Relaxed structures: LuTaO4

In LuTaO4, a fraction x of the Ta atoms was replaced by Nb. Every composition used one cell of 12 atoms with 2 of these sites, and the atoms and the lattice relaxed.

Lu2TaNbO8 (P2), relaxed in r2SCAN (VASP):
{"group": "P2", "cell": {"a": 5.065, "b": 5.385, "c": 5.253, "beta": 95.86}, "sites": [["Lu", "1a", 0, 0.7623, 0], ["Lu", "1b", 0, 0.2361, 0.5], ["Nb", "1c", 0.5, 0.2947, 0], ["O", "2e", 0.2483, 0.0783, 0.8438], ["O", "2e", 0.2505, 0.924, 0.3421], ["O", "2e", 0.2605, 0.562, 0.7367], ["O", "2e", 0.2657, 0.4391, 0.2383], ["Ta", "1d", 0.5, 0.7001, 0.5]]}
